Relaxed structures: SrAu2Al2

In SrAu2Al2, every Al atom was replaced by Zn, Ge or Sn. Each began in the structure of SrAu2Al2, and the atoms and the lattice relaxed within its symmetry.

SrAu2Al2 (I4/mmm), relaxed in WC (GPAW):
{"group": "I4/mmm", "cell": {"a": 4.32, "c": 11.388}, "sites": [["Al", "4d", 0, 0.5, 0.25], ["Au", "4e", 0, 0, 0.375], ["Sr", "2a", 0, 0, 0]]}

SrAu2Al2 (I4/mmm), relaxed in optPBE-vdW (VASP):
{"group": "I4/mmm", "cell": {"a": 4.381, "c": 11.534}, "sites": [["Al", "4d", 0, 0.5, 0.25], ["Au", "4e", 0, 0, 0.3727], ["Sr", "2a", 0, 0, 0]]}

SrAu2Al2 (I4/mmm), relaxed in TPSS (VASP):
{"group": "I4/mmm", "cell": {"a": 4.352, "c": 11.407}, "sites": [["Al", "4d", 0, 0.5, 0.25], ["Au", "4e", 0, 0, 0.374], ["Sr", "2a", 0, 0, 0]]}

SrAu2Al2 (I4/mmm), relaxed in rev-vdW-DF2 (CP2K):
{"group": "I4/mmm", "cell": {"a": 4.341, "c": 11.438}, "sites": [["Al", "4d", 0, 0.5, 0.25], ["Au", "4e", 0, 0, 0.3746], ["Sr", "2a", 0, 0, 0]]}

SrAu2Zn2 (I4/mmm), relaxed in PBEsol (our DFT code):
{"group": "I4/mmm", "cell": {"a": 4.191, "c": 11.812}, "sites": [["Au", "4e", 0, 0, 0.3821], ["Sr", "2a", 0, 0, 0], ["Zn", "4d", 0, 0.5, 0.25]]}

SrAu2Zn2 (I4/mmm), relaxed in WC (GPAW):
{"group": "I4/mmm", "cell": {"a": 4.2, "c": 11.874}, "sites": [["Au", "4e", 0, 0, 0.3817], ["Sr", "2a", 0, 0, 0], ["Zn", "4d", 0, 0.5, 0.25]]}

SrAu2Zn2 (I4/mmm), relaxed in optPBE-vdW (VASP):
{"group": "I4/mmm", "cell": {"a": 4.263, "c": 12.251}, "sites": [["Au", "4e", 0, 0, 0.383], ["Sr", "2a", 0, 0, 0], ["Zn", "4d", 0, 0.5, 0.25]]}

SrAu2Zn2 (I4/mmm), relaxed in TPSS (VASP):
{"group": "I4/mmm", "cell": {"a": 4.198, "c": 12.04}, "sites": [["Au", "4e", 0, 0, 0.3828], ["Sr", "2a", 0, 0, 0], ["Zn", "4d", 0, 0.5, 0.25]]}

SrAu2Zn2 (I4/mmm), relaxed in rev-vdW-DF2 (CP2K):
{"group": "I4/mmm", "cell": {"a": 4.245, "c": 11.969}, "sites": [["Au", "4e", 0, 0, 0.3826], ["Sr", "2a", 0, 0, 0], ["Zn", "4d", 0, 0.5, 0.25]]}

SrAu2Ge2 (I4/mmm), relaxed in r2SCAN (our DFT code):
{"group": "I4/mmm", "cell": {"a": 4.587, "c": 10.527}, "sites": [["Au", "4e", 0, 0, 0.3685], ["Ge", "4d", 0, 0.5, 0.25], ["Sr", "2a", 0, 0, 0]]}

SrAu2Ge2 (I4/mmm), relaxed in PBEsol (our DFT code):
{"group": "I4/mmm", "cell": {"a": 4.529, "c": 10.553}, "sites": [["Au", "4e", 0, 0, 0.3707], ["Ge", "4d", 0, 0.5, 0.25], ["Sr", "2a", 0, 0, 0]]}

SrAu2Ge2 (I4/mmm), relaxed in WC (GPAW):
{"group": "I4/mmm", "cell": {"a": 4.535, "c": 10.665}, "sites": [["Au", "4e", 0, 0, 0.3712], ["Ge", "4d", 0, 0.5, 0.25], ["Sr", "2a", 0, 0, 0]]}

SrAu2Ge2 (I4/mmm), relaxed in optPBE-vdW (VASP):
{"group": "I4/mmm", "cell": {"a": 4.627, "c": 10.812}, "sites": [["Au", "4e", 0, 0, 0.3714], ["Ge", "4d", 0, 0.5, 0.25], ["Sr", "2a", 0, 0, 0]]}

SrAu2Ge2 (I4/mmm), relaxed in TPSS (VASP):
{"group": "I4/mmm", "cell": {"a": 4.599, "c": 10.611}, "sites": [["Au", "4e", 0, 0, 0.37], ["Ge", "4d", 0, 0.5, 0.25], ["Sr", "2a", 0, 0, 0]]}

SrAu2Ge2 (I4/mmm), relaxed in rev-vdW-DF2 (CP2K):
{"group": "I4/mmm", "cell": {"a": 4.573, "c": 10.898}, "sites": [["Au", "4e", 0, 0, 0.374], ["Ge", "4d", 0, 0.5, 0.25], ["Sr", "2a", 0, 0, 0]]}

SrAu2Sn2 (I4/mmm), relaxed in PBEsol (our DFT code):
{"group": "I4/mmm", "cell": {"a": 4.562, "c": 11.914}, "sites": [["Au", "4e", 0, 0, 0.3873], ["Sn", "4d", 0, 0.5, 0.25], ["Sr", "2a", 0, 0, 0]]}

SrAu2Sn2 (I4/mmm), relaxed in WC (GPAW):
{"group": "I4/mmm", "cell": {"a": 4.561, "c": 12.008}, "sites": [["Au", "4e", 0, 0, 0.3873], ["Sn", "4d", 0, 0.5, 0.25], ["Sr", "2a", 0, 0, 0]]}

SrAu2Sn2 (I4/mmm), relaxed in optPBE-vdW (VASP):
{"group": "I4/mmm", "cell": {"a": 4.563, "c": 12.707}, "sites": [["Au", "4e", 0, 0, 0.3928], ["Sn", "4d", 0, 0.5, 0.25], ["Sr", "2a", 0, 0, 0]]}

SrAu2Sn2 (I4/mmm), relaxed in TPSS (VASP):
{"group": "I4/mmm", "cell": {"a": 4.593, "c": 12.114}, "sites": [["Au", "4e", 0, 0, 0.3878], ["Sn", "4d", 0, 0.5, 0.25], ["Sr", "2a", 0, 0, 0]]}

SrAu2Sn2 (I4/mmm), relaxed in rev-vdW-DF2 (CP2K):
{"group": "I4/mmm", "cell": {"a": 4.554, "c": 12.692}, "sites": [["Au", "4e", 0, 0, 0.3939], ["Sn", "4d", 0, 0.5, 0.25], ["Sr", "2a", 0, 0, 0]]}

SrAu2Sn2 (I4/mmm), held on the lattice of SrAu2Al2, relaxed in r2SCAN (our DFT code):
{"group": "I4/mmm", "cell": {"a": 4.348, "c": 11.37}, "sites": [["Au", "4e", 0, 0, 0.3873], ["Sn", "4d", 0, 0.5, 0.25], ["Sr", "2a", 0, 0, 0]]}

SrAu2Sn2 (I4/mmm), held on the lattice of SrAu2Al2, relaxed in PBEsol (our DFT code):
{"group": "I4/mmm", "cell": {"a": 4.312, "c": 11.309}, "sites": [["Au", "4e", 0, 0, 0.3878], ["Sn", "4d", 0, 0.5, 0.25], ["Sr", "2a", 0, 0, 0]]}

SrAu2Sn2 (I4/mmm), held on the lattice of SrAu2Al2, relaxed in WC (GPAW):
{"group": "I4/mmm", "cell": {"a": 4.32, "c": 11.386}, "sites": [["Au", "4e", 0, 0, 0.3876], ["Sn", "4d", 0, 0.5, 0.25], ["Sr", "2a", 0, 0, 0]]}

SrAu2Sn2 (I4/mmm), held on the lattice of SrAu2Al2, relaxed in optPBE-vdW (VASP):
{"group": "I4/mmm", "cell": {"a": 4.381, "c": 11.534}, "sites": [["Au", "4e", 0, 0, 0.3886], ["Sn", "4d", 0, 0.5, 0.25], ["Sr", "2a", 0, 0, 0]]}

SrAu2Sn2 (I4/mmm), held on the lattice of SrAu2Al2, relaxed in TPSS (VASP):
{"group": "I4/mmm", "cell": {"a": 4.352, "c": 11.407}, "sites": [["Au", "4e", 0, 0, 0.3876], ["Sn", "4d", 0, 0.5, 0.25], ["Sr", "2a", 0, 0, 0]]}

SrAu2Sn2 (I4/mmm), held on the lattice of SrAu2Al2, relaxed in rev-vdW-DF2 (CP2K):
{"group": "I4/mmm", "cell": {"a": 4.342, "c": 11.436}, "sites": [["Au", "4e", 0, 0, 0.389], ["Sn", "4d", 0, 0.5, 0.25], ["Sr", "2a", 0, 0, 0]]}
